Relaxed structures: PbF2

In PbF2, a fraction x of the Pb atoms was replaced by Cd. Every composition used one cell of 12 atoms with 4 of these sites, and the atoms and the lattice relaxed.

CdPb3F8 (Pm-3m), relaxed in PBE (Quantum ESPRESSO):
{"group": "Pm-3m", "cell": {"a": 5.862}, "sites": [["Cd", "1a", 0, 0, 0], ["F", "8g", 0.24, 0.24, 0.24], ["Pb", "3c", 0, 0.5, 0.5]]}

CdPbF4 (P4/mmm), relaxed in PBEsol (VASP):
{"group": "P4/mmm", "cell": {"a": 3.952, "c": 5.735}, "sites": [["Cd", "1a", 0, 0, 0], ["F", "4i", 0, 0.5, 0.2303], ["Pb", "1d", 0.5, 0.5, 0.5]]}

Cd3PbF8 (Pm-3m), relaxed in PBE (Quantum ESPRESSO):
{"group": "Pm-3m", "cell": {"a": 5.612}, "sites": [["Cd", "3d", 0, 0, 0.5], ["F", "8g", 0.2416, 0.2416, 0.2416], ["Pb", "1b", 0.5, 0.5, 0.5]]}
